Relaxed structures: CdGeAs2

Hydrostatic pressure was applied to CdGeAs2. The atoms and the lattice relaxed at each pressure.

CdGeAs2 (I-42d), relaxed in PBEsol+D3 (GPAW):
{"group": "I-42d", "cell": {"a": 5.887, "c": 11.228}, "sites": [["As", "8d", 0.2263, 0.75, 0.625], ["Cd", "4a", 0, 0, 0], ["Ge", "4b", 0, 0, 0.5]]}

CdGeAs2 (I-42d), relaxed in SCAN+rVV10 (VASP):
{"group": "I-42d", "cell": {"a": 5.953, "c": 11.248}, "sites": [["As", "8d", 0.2227, 0.75, 0.625], ["Cd", "4a", 0, 0, 0], ["Ge", "4b", 0, 0, 0.5]]}

CdGeAs2 (I-42d), relaxed in LAK (VASP):
{"group": "I-42d", "cell": {"a": 6.099, "c": 11.529}, "sites": [["As", "8d", 0.2195, 0.75, 0.625], ["Cd", "4a", 0, 0, 0], ["Ge", "4b", 0, 0, 0.5]]}

CdGeAs2 (I-42d), at 0.5 GPa, relaxed in r2SCAN (VASP):
{"group": "I-42d", "cell": {"a": 5.97, "c": 11.271}, "sites": [["As", "8d", 0.2213, 0.75, 0.625], ["Cd", "4a", 0, 0, 0], ["Ge", "4b", 0, 0, 0.5]]}

CdGeAs2 (I-42d), at 0.5 GPa, relaxed in PBEsol (VASP):
{"group": "I-42d", "cell": {"a": 5.936, "c": 11.288}, "sites": [["As", "8d", 0.2246, 0.25, 0.625], ["Cd", "4a", 0, 0, 0], ["Ge", "4b", 0, 0, 0.5]]}

CdGeAs2 (I-42d), at 0.5 GPa, relaxed in PBEsol+D3 (GPAW):
{"group": "I-42d", "cell": {"a": 5.874, "c": 11.197}, "sites": [["As", "8d", 0.2264, 0.75, 0.625], ["Cd", "4a", 0, 0, 0], ["Ge", "4b", 0, 0, 0.5]]}

CdGeAs2 (I-42d), at 0.5 GPa, relaxed in SCAN+rVV10 (VASP):
{"group": "I-42d", "cell": {"a": 5.937, "c": 11.22}, "sites": [["As", "8d", 0.2227, 0.25, 0.625], ["Cd", "4a", 0, 0, 0], ["Ge", "4b", 0, 0, 0.5]]}

CdGeAs2 (I-42d), at 0.5 GPa, relaxed in LAK (VASP):
{"group": "I-42d", "cell": {"a": 6.083, "c": 11.501}, "sites": [["As", "8d", 0.2196, 0.75, 0.625], ["Cd", "4a", 0, 0, 0], ["Ge", "4b", 0, 0, 0.5]]}

CdGeAs2 (I-42d), at 0.5 GPa, relaxed in HSE06 (VASP):
{"group": "I-42d", "cell": {"a": 5.967, "c": 11.282}, "sites": [["As", "8d", 0.2205, 0.75, 0.625], ["Cd", "4a", 0, 0, 0], ["Ge", "4b", 0, 0, 0.5]]}

CdGeAs2 (I-42d), at 1 GPa, relaxed in r2SCAN (VASP):
{"group": "I-42d", "cell": {"a": 5.956, "c": 11.237}, "sites": [["As", "8d", 0.2214, 0.75, 0.625], ["Cd", "4a", 0, 0, 0], ["Ge", "4b", 0, 0, 0.5]]}

CdGeAs2 (I-42d), at 1 GPa, relaxed in PBEsol (VASP):
{"group": "I-42d", "cell": {"a": 5.922, "c": 11.254}, "sites": [["As", "8d", 0.2247, 0.25, 0.625], ["Cd", "4a", 0, 0, 0], ["Ge", "4b", 0, 0, 0.5]]}

CdGeAs2 (I-42d), at 1 GPa, relaxed in PBEsol+D3 (GPAW):
{"group": "I-42d", "cell": {"a": 5.861, "c": 11.166}, "sites": [["As", "8d", 0.2265, 0.75, 0.625], ["Cd", "4a", 0, 0, 0], ["Ge", "4b", 0, 0, 0.5]]}

CdGeAs2 (I-42d), at 1 GPa, relaxed in SCAN+rVV10 (VASP):
{"group": "I-42d", "cell": {"a": 5.921, "c": 11.193}, "sites": [["As", "8d", 0.2228, 0.25, 0.625], ["Cd", "4a", 0, 0, 0], ["Ge", "4b", 0, 0, 0.5]]}

CdGeAs2 (I-42d), at 1 GPa, relaxed in LAK (VASP):
{"group": "I-42d", "cell": {"a": 6.067, "c": 11.461}, "sites": [["As", "8d", 0.2197, 0.75, 0.625], ["Cd", "4a", 0, 0, 0], ["Ge", "4b", 0, 0, 0.5]]}

CdGeAs2 (I-42d), at 1 GPa, relaxed in HSE06 (VASP):
{"group": "I-42d", "cell": {"a": 5.953, "c": 11.249}, "sites": [["As", "8d", 0.2206, 0.25, 0.625], ["Cd", "4a", 0, 0, 0], ["Ge", "4b", 0, 0, 0.5]]}

CdGeAs2 (I-42d), at 2 GPa, relaxed in r2SCAN (VASP):
{"group": "I-42d", "cell": {"a": 5.93, "c": 11.174}, "sites": [["As", "8d", 0.2215, 0.75, 0.625], ["Cd", "4a", 0, 0, 0], ["Ge", "4b", 0, 0, 0.5]]}

CdGeAs2 (I-42d), at 2 GPa, relaxed in PBEsol (VASP):
{"group": "I-42d", "cell": {"a": 5.896, "c": 11.19}, "sites": [["As", "8d", 0.2248, 0.25, 0.625], ["Cd", "4a", 0, 0, 0], ["Ge", "4b", 0, 0, 0.5]]}

CdGeAs2 (I-42d), at 2 GPa, relaxed in PBEsol+D3 (GPAW):
{"group": "I-42d", "cell": {"a": 5.836, "c": 11.109}, "sites": [["As", "8d", 0.2266, 0.25, 0.625], ["Cd", "4a", 0, 0, 0], ["Ge", "4b", 0, 0, 0.5]]}

CdGeAs2 (I-42d), at 2 GPa, relaxed in SCAN+rVV10 (VASP):
{"group": "I-42d", "cell": {"a": 5.892, "c": 11.139}, "sites": [["As", "8d", 0.223, 0.25, 0.625], ["Cd", "4a", 0, 0, 0], ["Ge", "4b", 0, 0, 0.5]]}

CdGeAs2 (I-42d), at 2 GPa, relaxed in LAK (VASP):
{"group": "I-42d", "cell": {"a": 6.038, "c": 11.385}, "sites": [["As", "8d", 0.2199, 0.75, 0.625], ["Cd", "4a", 0, 0, 0], ["Ge", "4b", 0, 0, 0.5]]}

CdGeAs2 (I-42d), at 2 GPa, relaxed in HSE06 (VASP):
{"group": "I-42d", "cell": {"a": 5.927, "c": 11.186}, "sites": [["As", "8d", 0.2208, 0.75, 0.625], ["Cd", "4a", 0, 0, 0], ["Ge", "4b", 0, 0, 0.5]]}
